Relaxed structures: GeSb2SeTe3

In GeSb2SeTe3, every Sb atom was replaced by Sc or Bi. Each began in the structure of GeSb2SeTe3, and the atoms and the lattice relaxed within its symmetry.

GeSb2SeTe3 (R3m), relaxed in r2SCAN+rVV10 (our DFT code):
{"group": "R3m", "cell": {"a": 4.187, "c": 41.116}, "sites": [["Ge", "3a", 0, 0, 0.5747], ["Sb", "3a", 0, 0, 0.4254], ["Sb", "3a", 0, 0, 0.9936], ["Se", "3a", 0, 0, 0.2907], ["Te", "3a", 0, 0, 0.1342], ["Te", "3a", 0, 0, 0.7082], ["Te", "3a", 0, 0, 0.8733]]}

GeSb2SeTe3 (R3m), relaxed in rVV10 (our DFT code):
{"group": "R3m", "cell": {"a": 4.293, "c": 41.144}, "sites": [["Ge", "3a", 0, 0, 0.427], ["Sb", "3a", 0, 0, 0.0063], ["Sb", "3a", 0, 0, 0.5726], ["Se", "3a", 0, 0, 0.7099], ["Te", "3a", 0, 0, 0.1291], ["Te", "3a", 0, 0, 0.2914], ["Te", "3a", 0, 0, 0.8636]]}

GeSb2SeTe3 (R3m), relaxed in LDA (VASP):
{"group": "R3m", "cell": {"a": 4.159, "c": 39.257}, "sites": [["Ge", "3a", 0, 0, 0.4255], ["Sb", "3a", 0, 0, 0.0074], ["Sb", "3a", 0, 0, 0.5722], ["Se", "3a", 0, 0, 0.7126], ["Te", "3a", 0, 0, 0.1292], ["Te", "3a", 0, 0, 0.2917], ["Te", "3a", 0, 0, 0.8613]]}

GeSb2SeTe3 (R3m), relaxed in vdW-DF2 (VASP):
{"group": "R3m", "cell": {"a": 4.41, "c": 43.599}, "sites": [["Ge", "3a", 0, 0, 0.5717], ["Sb", "3a", 0, 0, 0.426], ["Sb", "3a", 0, 0, 0.995], ["Se", "3a", 0, 0, 0.2937], ["Te", "3a", 0, 0, 0.133], ["Te", "3a", 0, 0, 0.7089], ["Te", "3a", 0, 0, 0.8716]]}

GeSc2SeTe3 (R3m), relaxed in r2SCAN+rVV10 (our DFT code):
{"group": "R3m", "cell": {"a": 4.022, "c": 42.807}, "sites": [["Ge", "3a", 0, 0, 0.5711], ["Sc", "3a", 0, 0, 0.4223], ["Sc", "3a", 0, 0, 0.9984], ["Se", "3a", 0, 0, 0.3024], ["Te", "3a", 0, 0, 0.126], ["Te", "3a", 0, 0, 0.7103], ["Te", "3a", 0, 0, 0.8695]]}

GeSc2SeTe3 (R3m), relaxed in rVV10 (our DFT code):
{"group": "R3m", "cell": {"a": 4.079, "c": 42.548}, "sites": [["Ge", "3a", 0, 0, 0.4284], ["Sc", "3a", 0, 0, 0.0021], ["Sc", "3a", 0, 0, 0.5771], ["Se", "3a", 0, 0, 0.6988], ["Te", "3a", 0, 0, 0.1309], ["Te", "3a", 0, 0, 0.2897], ["Te", "3a", 0, 0, 0.8729]]}

GeSc2SeTe3 (R3m), relaxed in LDA (VASP):
{"group": "R3m", "cell": {"a": 3.945, "c": 40.428}, "sites": [["Ge", "3a", 0, 0, 0.5729], ["Sc", "3a", 0, 0, 0.423], ["Sc", "3a", 0, 0, 0.9975], ["Se", "3a", 0, 0, 0.2982], ["Te", "3a", 0, 0, 0.1294], ["Te", "3a", 0, 0, 0.7101], ["Te", "3a", 0, 0, 0.8688]]}

GeSc2SeTe3 (R3m), relaxed in vdW-DF2 (VASP):
{"group": "R3m", "cell": {"a": 4.183, "c": 45.065}, "sites": [["Ge", "3a", 0, 0, 0.4297], ["Sc", "3a", 0, 0, 0.0007], ["Sc", "3a", 0, 0, 0.5782], ["Se", "3a", 0, 0, 0.6947], ["Te", "3a", 0, 0, 0.1306], ["Te", "3a", 0, 0, 0.2895], ["Te", "3a", 0, 0, 0.8767]]}

GeBi2SeTe3 (R3m), relaxed in r2SCAN+rVV10 (our DFT code):
{"group": "R3m", "cell": {"a": 4.265, "c": 41.645}, "sites": [["Bi", "3a", 0, 0, 0.4269], ["Bi", "3a", 0, 0, 0.9926], ["Ge", "3a", 0, 0, 0.5736], ["Se", "3a", 0, 0, 0.2894], ["Te", "3a", 0, 0, 0.1359], ["Te", "3a", 0, 0, 0.7083], ["Te", "3a", 0, 0, 0.8734]]}

GeBi2SeTe3 (R3m), relaxed in rVV10 (our DFT code):
{"group": "R3m", "cell": {"a": 4.364, "c": 41.585}, "sites": [["Bi", "3a", 0, 0, 0.4286], ["Bi", "3a", 0, 0, 0.9927], ["Ge", "3a", 0, 0, 0.5721], ["Se", "3a", 0, 0, 0.2887], ["Te", "3a", 0, 0, 0.138], ["Te", "3a", 0, 0, 0.7087], ["Te", "3a", 0, 0, 0.8711]]}

GeBi2SeTe3 (R3m), relaxed in LDA (VASP):
{"group": "R3m", "cell": {"a": 4.232, "c": 39.747}, "sites": [["Bi", "3a", 0, 0, 0.0085], ["Bi", "3a", 0, 0, 0.5708], ["Ge", "3a", 0, 0, 0.4265], ["Se", "3a", 0, 0, 0.7143], ["Te", "3a", 0, 0, 0.1289], ["Te", "3a", 0, 0, 0.2916], ["Te", "3a", 0, 0, 0.8595]]}

GeBi2SeTe3 (R3m), relaxed in vdW-DF2 (VASP):
{"group": "R3m", "cell": {"a": 4.482, "c": 43.982}, "sites": [["Bi", "3a", 0, 0, 0.0058], ["Bi", "3a", 0, 0, 0.5729], ["Ge", "3a", 0, 0, 0.429], ["Se", "3a", 0, 0, 0.7075], ["Te", "3a", 0, 0, 0.1281], ["Te", "3a", 0, 0, 0.291], ["Te", "3a", 0, 0, 0.8656]]}
